Relaxed structures: WB2

In WB2, every W atom was replaced by Nb, Mo or Ta. Each began in the structure of WB2, and the atoms and the lattice relaxed within its symmetry.

WB2 (Pmmn), relaxed in rev-vdW-DF2 (VASP):
{"group": "Pmmn", "origin": 2, "cell": {"a": 2.914, "b": 4.645, "c": 4.228}, "sites": [["B", "4e", 0.25, 0.0571, 0.6154], ["W", "2a", 0.25, 0.25, 0.1195]]}

WB2 (Pmmn), relaxed in BEEF-vdW (VASP):
{"group": "Pmmn", "origin": 2, "cell": {"a": 2.923, "b": 4.661, "c": 4.236}, "sites": [["B", "4e", 0.25, 0.0572, 0.6149], ["W", "2a", 0.25, 0.25, 0.1202]]}

WB2 (Pmmn), relaxed in r2SCAN+SOC (our DFT code):
{"group": "Pmmn", "origin": 2, "cell": {"a": 2.919, "b": 4.645, "c": 4.212}, "sites": [["B", "4e", 0.25, 0.057, 0.6155], ["W", "2a", 0.25, 0.25, 0.1211]]}

WB2 (Pmmn), relaxed in HSE06 (our DFT code):
{"group": "Pmmn", "origin": 2, "cell": {"a": 2.911, "b": 4.627, "c": 4.204}, "sites": [["B", "4e", 0.25, 0.0568, 0.6156], ["W", "2a", 0.25, 0.25, 0.1205]]}

NbB2 (Pmmn), relaxed in r2SCAN (our DFT code):
{"group": "Pmmn", "origin": 2, "cell": {"a": 2.999, "b": 4.845, "c": 4.37}, "sites": [["B", "4e", 0.25, 0.0601, 0.6067], ["Nb", "2a", 0.25, 0.25, 0.1218]]}

NbB2 (Pmmn), relaxed in PBEsol (our DFT code):
{"group": "Pmmn", "origin": 2, "cell": {"a": 2.97, "b": 4.808, "c": 4.354}, "sites": [["B", "4e", 0.25, 0.0595, 0.6076], ["Nb", "2a", 0.25, 0.25, 0.1202]]}

NbB2 (Pmmn), relaxed in BEEF-vdW (VASP):
{"group": "Pmmn", "origin": 2, "cell": {"a": 2.99, "b": 4.841, "c": 4.382}, "sites": [["B", "4e", 0.25, 0.0602, 0.6068], ["Nb", "2a", 0.25, 0.25, 0.1203]]}

NbB2 (Pmmn), relaxed in r2SCAN+SOC (our DFT code):
{"group": "Pmmn", "origin": 2, "cell": {"a": 3.001, "b": 4.842, "c": 4.369}, "sites": [["B", "4e", 0.25, 0.0599, 0.6066], ["Nb", "2a", 0.25, 0.25, 0.1217]]}

NbB2 (Pmmn), relaxed in HSE06 (our DFT code):
{"group": "Pmmn", "origin": 2, "cell": {"a": 3.0, "b": 4.815, "c": 4.343}, "sites": [["B", "4e", 0.25, 0.0589, 0.6074], ["Nb", "2a", 0.25, 0.25, 0.1218]]}

MoB2 (Pmmn), relaxed in BEEF-vdW (VASP):
{"group": "Pmmn", "origin": 2, "cell": {"a": 2.922, "b": 4.641, "c": 4.24}, "sites": [["B", "4e", 0.25, 0.0566, 0.6152], ["Mo", "2a", 0.25, 0.25, 0.1198]]}

MoB2 (Pmmn), relaxed in r2SCAN+SOC (our DFT code):
{"group": "Pmmn", "origin": 2, "cell": {"a": 2.921, "b": 4.631, "c": 4.221}, "sites": [["B", "4e", 0.25, 0.0564, 0.6159], ["Mo", "2a", 0.25, 0.25, 0.1208]]}

MoB2 (Pmmn), relaxed in HSE06 (our DFT code):
{"group": "Pmmn", "origin": 2, "cell": {"a": 2.916, "b": 4.589, "c": 4.2}, "sites": [["B", "4e", 0.25, 0.055, 0.6167], ["Mo", "2a", 0.25, 0.25, 0.12]]}

TaB2 (Pmmn), relaxed in rev-vdW-DF2 (VASP):
{"group": "Pmmn", "origin": 2, "cell": {"a": 2.99, "b": 4.823, "c": 4.347}, "sites": [["B", "4e", 0.25, 0.0603, 0.6095], ["Ta", "2a", 0.25, 0.25, 0.1196]]}

TaB2 (Pmmn), relaxed in BEEF-vdW (VASP):
{"group": "Pmmn", "origin": 2, "cell": {"a": 3.0, "b": 4.83, "c": 4.357}, "sites": [["B", "4e", 0.25, 0.0604, 0.6091], ["Ta", "2a", 0.25, 0.25, 0.1202]]}

TaB2 (Pmmn), relaxed in r2SCAN+SOC (our DFT code):
{"group": "Pmmn", "origin": 2, "cell": {"a": 3.002, "b": 4.818, "c": 4.333}, "sites": [["B", "4e", 0.25, 0.0602, 0.6095], ["Ta", "2a", 0.25, 0.25, 0.1215]]}

TaB2 (Pmmn), relaxed in HSE06 (our DFT code):
{"group": "Pmmn", "origin": 2, "cell": {"a": 3.007, "b": 4.806, "c": 4.322}, "sites": [["B", "4e", 0.25, 0.0594, 0.6095], ["Ta", "2a", 0.25, 0.25, 0.1214]]}

NbB2 (Pmmn), held on the lattice of WB2, relaxed in r2SCAN (our DFT code):
{"group": "Pmmn", "origin": 2, "cell": {"a": 2.92, "b": 4.644, "c": 4.214}, "sites": [["B", "4e", 0.25, 0.0573, 0.606], ["Nb", "2a", 0.25, 0.25, 0.1149]]}

NbB2 (Pmmn), held on the lattice of WB2, relaxed in PBEsol (our DFT code):
{"group": "Pmmn", "origin": 2, "cell": {"a": 2.905, "b": 4.624, "c": 4.208}, "sites": [["B", "4e", 0.25, 0.0568, 0.6067], ["Nb", "2a", 0.25, 0.25, 0.1146]]}

NbB2 (Pmmn), held on the lattice of WB2, relaxed in BEEF-vdW (VASP):
{"group": "Pmmn", "origin": 2, "cell": {"a": 2.923, "b": 4.661, "c": 4.236}, "sites": [["B", "4e", 0.25, 0.0575, 0.6063], ["Nb", "2a", 0.25, 0.25, 0.1147]]}

NbB2 (Pmmn), held on the lattice of WB2, relaxed in r2SCAN+SOC (our DFT code):
{"group": "Pmmn", "origin": 2, "cell": {"a": 2.919, "b": 4.645, "c": 4.212}, "sites": [["B", "4e", 0.25, 0.0574, 0.6059], ["Nb", "2a", 0.25, 0.25, 0.1144]]}

NbB2 (Pmmn), held on the lattice of WB2, relaxed in HSE06 (our DFT code):
{"group": "Pmmn", "origin": 2, "cell": {"a": 2.911, "b": 4.627, "c": 4.204}, "sites": [["B", "4e", 0.25, 0.0572, 0.6069], ["Nb", "2a", 0.25, 0.25, 0.1145]]}
